Relaxed structures: Li2NF

Hydrostatic pressure was applied to Li2NF. The atoms and the lattice relaxed at each pressure.

Li2NF (P-6m2), at 5 GPa, relaxed in PBEsol (VASP):
{"group": "P-6m2", "cell": {"a": 2.951, "c": 8.701}, "sites": [["F", "2h", "1/3", "2/3", 0.1408], ["Li", "1a", 0, 0, 0], ["Li", "1d", "1/3", "2/3", 0.5], ["Li", "2i", "2/3", "1/3", 0.2672], ["N", "2g", 0, 0, 0.4264]]}

Li2NF (P-6m2), at 10 GPa, relaxed in PBEsol (VASP):
{"group": "P-6m2", "cell": {"a": 2.9, "c": 8.536}, "sites": [["F", "2h", "1/3", "2/3", 0.1408], ["Li", "1a", 0, 0, 0], ["Li", "1d", "1/3", "2/3", 0.5], ["Li", "2i", "2/3", "1/3", 0.2665], ["N", "2g", 0, 0, 0.425]]}

Li2NF (P-6m2), at 15 GPa, relaxed in PBEsol (VASP):
{"group": "P-6m2", "cell": {"a": 2.858, "c": 8.404}, "sites": [["F", "2h", "1/3", "2/3", 0.1408], ["Li", "1a", 0, 0, 0], ["Li", "1d", "1/3", "2/3", 0.5], ["Li", "2i", "2/3", "1/3", 0.2659], ["N", "2g", 0, 0, 0.4239]]}
